Relaxed structures: MgCdTe2

A uniaxial stress strained MgCdTe2 along [001]. Positive strain is tensile. The atoms and the rest of the lattice relaxed, so that the only stress is the imposed one.

MgCdTe2 (I-42d), +1% uniaxial strain along [001], relaxed in PBEsol:
{"group": "I-42d", "cell": {"a": 6.431, "c": 13.079}, "sites": [["Cd", "4b", 0, 0, 0.5], ["Mg", "4a", 0, 0, 0], ["Te", "8d", 0.2465, 0.75, 0.125]]}

MgCdTe2 (I-42d), +2% uniaxial strain along [001], relaxed in PBEsol:
{"group": "I-42d", "cell": {"a": 6.405, "c": 13.208}, "sites": [["Cd", "4b", 0, 0, 0.5], ["Mg", "4a", 0, 0, 0], ["Te", "8d", 0.2464, 0.75, 0.125]]}

MgCdTe2 (I-42d), +3% uniaxial strain along [001], relaxed in PBEsol:
{"group": "I-42d", "cell": {"a": 6.38, "c": 13.338}, "sites": [["Cd", "4b", 0, 0, 0.5], ["Mg", "4a", 0, 0, 0], ["Te", "8d", 0.2464, 0.75, 0.125]]}

MgCdTe2 (I-42d), +3% uniaxial strain along [001], other dimensions held, relaxed in PBEsol:
{"group": "I-42d", "cell": {"a": 6.457, "c": 13.338}, "sites": [["Cd", "4b", 0, 0, 0.5], ["Mg", "4a", 0, 0, 0], ["Te", "8d", 0.247, 0.75, 0.125]]}
